Relaxed structures: SrPtO3

In SrPtO3, every Pt atom was replaced by Sn or Hf. Each began in the structure of SrPtO3, and the atoms and the lattice relaxed within its symmetry.

SrPtO3 (Cmcm), relaxed in r2SCAN+D3(BJ)-ATM:
{"group": "Cmcm", "cell": {"a": 3.199, "b": 10.249, "c": 7.547}, "sites": [["O", "4c", 0, 0.0725, 0.25], ["O", "8f", 0, 0.3783, 0.0437], ["Pt", "4a", 0, 0, 0], ["Sr", "4c", 0, 0.2481, 0.75]]}

SrSnO3 (Cmcm), relaxed in r2SCAN+D3(BJ)-ATM:
{"group": "Cmcm", "cell": {"a": 3.18, "b": 10.744, "c": 7.691}, "sites": [["O", "4c", 0, 0.0663, 0.25], ["O", "8f", 0, 0.3745, 0.049], ["Sn", "4a", 0, 0, 0], ["Sr", "4c", 0, 0.256, 0.75]]}

SrHfO3 (Cmcm), relaxed in r2SCAN:
{"group": "Cmcm", "cell": {"a": 3.206, "b": 10.812, "c": 7.777}, "sites": [["Hf", "4a", 0, 0, 0], ["O", "4c", 0, 0.0659, 0.25], ["O", "8f", 0, 0.3765, 0.0513], ["Sr", "4c", 0, 0.26, 0.75]]}

SrHfO3 (Cmcm), relaxed in PBEsol:
{"group": "Cmcm", "cell": {"a": 3.194, "b": 10.74, "c": 7.744}, "sites": [["Hf", "4a", 0, 0, 0], ["O", "4c", 0, 0.0671, 0.25], ["O", "8f", 0, 0.376, 0.0521], ["Sr", "4c", 0, 0.2603, 0.75]]}

SrHfO3 (Cmcm), relaxed in r2SCAN+D3(BJ)-ATM:
{"group": "Cmcm", "cell": {"a": 3.2, "b": 10.779, "c": 7.764}, "sites": [["Hf", "4a", 0, 0, 0], ["O", "4c", 0, 0.0659, 0.25], ["O", "8f", 0, 0.3762, 0.0515], ["Sr", "4c", 0, 0.2597, 0.75]]}

SrHfO3 (Cmcm), relaxed in HSE06:
{"group": "Cmcm", "cell": {"a": 3.208, "b": 10.832, "c": 7.771}, "sites": [["Hf", "4a", 0, 0, 0], ["O", "4c", 0, 0.0666, 0.25], ["O", "8f", 0, 0.377, 0.0511], ["Sr", "4c", 0, 0.2609, 0.75]]}

SrHfO3 (Cmcm), held on the lattice of SrPtO3, relaxed in r2SCAN:
{"group": "Cmcm", "cell": {"a": 3.205, "b": 10.28, "c": 7.561}, "sites": [["Hf", "4a", 0, 0, 0], ["O", "4c", 0, 0.0677, 0.25], ["O", "8f", 0, 0.373, 0.0525], ["Sr", "4c", 0, 0.2573, 0.75]]}

SrHfO3 (Cmcm), held on the lattice of SrPtO3, relaxed in PBEsol:
{"group": "Cmcm", "cell": {"a": 3.202, "b": 10.195, "c": 7.516}, "sites": [["Hf", "4a", 0, 0, 0], ["O", "4c", 0, 0.0694, 0.25], ["O", "8f", 0, 0.3725, 0.0534], ["Sr", "4c", 0, 0.2574, 0.75]]}

SrHfO3 (Cmcm), held on the lattice of SrPtO3, relaxed in r2SCAN+D3(BJ)-ATM:
{"group": "Cmcm", "cell": {"a": 3.199, "b": 10.249, "c": 7.547}, "sites": [["Hf", "4a", 0, 0, 0], ["O", "4c", 0, 0.0678, 0.25], ["O", "8f", 0, 0.3727, 0.0526], ["Sr", "4c", 0, 0.2571, 0.75]]}

SrHfO3 (Cmcm), held on the lattice of SrPtO3, relaxed in HSE06:
{"group": "Cmcm", "cell": {"a": 3.179, "b": 10.337, "c": 7.5}, "sites": [["Hf", "4a", 0, 0, 0], ["O", "4c", 0, 0.0696, 0.25], ["O", "8f", 0, 0.3735, 0.0534], ["Sr", "4c", 0, 0.2574, 0.75]]}
